Relaxed structures: CsRbTe2

In CsRbTe2, every Te atom was replaced by S or Se. Each began in the structure of CsRbTe2, and the atoms and the lattice relaxed within its symmetry.

CsRbTe2 (Pmc21), relaxed in optB88-vdW (SIESTA):
{"group": "Pmc2_1", "cell": {"a": 4.997, "b": 5.992, "c": 11.239}, "sites": [["Cs", "2a", 0, 0.4349, 0.3663], ["Rb", "2a", 0, 0.084, 0.6349], ["Te", "2b", 0.5, 0.0783, 0.8937], ["Te", "2b", 0.5, 0.3658, 0.1051]]}

CsRbS2 (Pmc21), relaxed in PBEsol (our DFT code) (doubtful: two programs disagree under PBEsol):
{"group": "Pmc2_1", "cell": {"a": 4.358, "b": 5.671, "c": 10.148}, "sites": [["Cs", "2a", 0, 0.434, 0.3606], ["Rb", "2a", 0, 0.0634, 0.6392], ["S", "2b", 0.5, 0.1135, 0.9174], ["S", "2b", 0.5, 0.3444, 0.0829]]}

CsRbS2 (Pmc21), relaxed in optB88-vdW (SIESTA):
{"group": "Pmc2_1", "cell": {"a": 4.392, "b": 5.644, "c": 10.31}, "sites": [["Cs", "2a", 0, 0.4262, 0.3598], ["Rb", "2a", 0, 0.0736, 0.6401], ["S", "2b", 0.5, 0.1105, 0.9153], ["S", "2b", 0.5, 0.3506, 0.0849]]}

CsRbSe2 (Pmc21), unstable to distortion according to a learned potential, relaxed in PBEsol (our DFT code):
{"group": "Pmc2_1", "cell": {"a": 4.558, "b": 5.757, "c": 10.518}, "sites": [["Cs", "2a", 0, 0.4314, 0.3624], ["Rb", "2a", 0, 0.0713, 0.6377], ["Se", "2b", 0.5, 0.1003, 0.9084], ["Se", "2b", 0.5, 0.3545, 0.0915]]}

CsRbSe2 (Pmc21), unstable to distortion according to a learned potential, relaxed in optB88-vdW (SIESTA):
{"group": "Pmc2_1", "cell": {"a": 4.623, "b": 5.789, "c": 10.678}, "sites": [["Cs", "2a", 0, 0.4288, 0.3622], ["Rb", "2a", 0, 0.0754, 0.6379], ["Se", "2b", 0.5, 0.097, 0.9058], ["Se", "2b", 0.5, 0.3605, 0.0942]]}

CsRbSe2 (Pmc21), held on the lattice of CsRbTe2, relaxed in r2SCAN (our DFT code):
{"group": "Pmc2_1", "cell": {"a": 4.987, "b": 6.108, "c": 11.409}, "sites": [["Cs", "2a", 0, 0.4575, 0.3692], ["Rb", "2a", 0, 0.03, 0.6259], ["Se", "2b", 0.5, 0.109, 0.9191], ["Se", "2b", 0.5, 0.3572, 0.0859]]}

CsRbSe2 (Pmc21), held on the lattice of CsRbTe2, relaxed in PBEsol (our DFT code):
{"group": "Pmc2_1", "cell": {"a": 4.934, "b": 5.95, "c": 11.027}, "sites": [["Cs", "2a", 0, 0.4589, 0.3693], ["Rb", "2a", 0, 0.033, 0.628], ["Se", "2b", 0.5, 0.1048, 0.9149], ["Se", "2b", 0.5, 0.3574, 0.0878]]}

CsRbSe2 (Pmc21), held on the lattice of CsRbTe2, relaxed in optB88-vdW (SIESTA):
{"group": "Pmc2_1", "cell": {"a": 4.997, "b": 5.99, "c": 11.24}, "sites": [["Cs", "2a", 0, 0.4513, 0.3677], ["Rb", "2a", 0, 0.0429, 0.6292], ["Se", "2b", 0.5, 0.101, 0.9123], ["Se", "2b", 0.5, 0.3613, 0.0908]]}
